Computed properties of Hf2NiCu3Ga2 (P3m1)

The starting structure is a calculated one from the Open Quantum Materials Database.

Structure relaxed by r2SCAN in our DFT code. Also run on that structure: the hybrid HSE06 (our DFT code). Relaxed separately: PBEsol (our DFT code) and the machine-learned potential MACE-MPA-0.

Computing times, on virtual CPUs of a shared AMD EPYC server
Method | k-points | One run
r2SCAN (our DFT code) | 10×10×5 | 96 s on 1 CPU
r2SCAN (VASP) | 10×10×5 | not given
PBEsol (our DFT code) | 10×10×5 | 67 s on 1 CPU
r2SCAN+rVV10 (our DFT code) | 10×10×5 | 57 s on 1 CPU
HSE06 (our DFT code) | 10×10×5 | 85 s on 12 CPUs
HSEsol (our DFT code) | 10×10×5 | 88 s on 12 CPUs
MACE-MPA-0 | n/a | under 1 s on 1 CPU
One run is the wall time to compute the 8-atom cell from scratch, at fixed geometry with those k-points, plus any analysis of its bands, orbitals and charges, which differs between methods.

The properties listed below are for a state with no moment on Ni. HSE06 tends to make a metal's bands too wide and its moments too large, so a GGA is often nearer to measurement. The density of states is a broadened average over interpolated bands, and can be 20% or more from the value at the Fermi level itself.

data_Hf2NiCu3Ga2
_symmetry_space_group_name_H-M 'P3m1'
_symmetry_Int_Tables_number 156
_cell_length_a 4.132
_cell_length_b 4.132
_cell_length_c 7.934
_cell_angle_alpha 90
_cell_angle_beta 90
_cell_angle_gamma 120
loop_
_atom_site_label
_atom_site_fract_x
_atom_site_fract_y
_atom_site_fract_z
Ni1 0 0 0.3292
Cu1 0 0 0.6558
Cu2 0.3333 0.6667 0.1597
Cu3 0.3333 0.6667 0.8389
Ga1 0.6667 0.3333 0.2584
Ga2 0.6667 0.3333 0.7549
Hf1 0 0 0.9989
Hf2 0.3333 0.6667 0.4931

Property | r2SCAN | HSE06 | PBEsol | MACE-MPA-0
Formation energy (eV/atom) | −0.397 | n/a | −0.402 | −0.389
Volume per atom (Å³) | 14.66 | n/a | 14.47 | 14.98
Bulk modulus (GPa) | n/a | n/a | 155 | 143
Density of states at E_F (states/eV per atom) | 0.40 | 0.30 | 0.44 | n/a
Shear modulus (GPa) | n/a | n/a | 72 | 66
Debye temperature from elasticity (K) | n/a | n/a | 355 | 340
Highest phonon at Γ (cm⁻¹) | n/a | n/a | 239 | 223

It has no band gap in r2SCAN. It has none in HSE06 or HSEsol either.

At 0 K, PBEsol finds no imaginary vibration at the zone centre.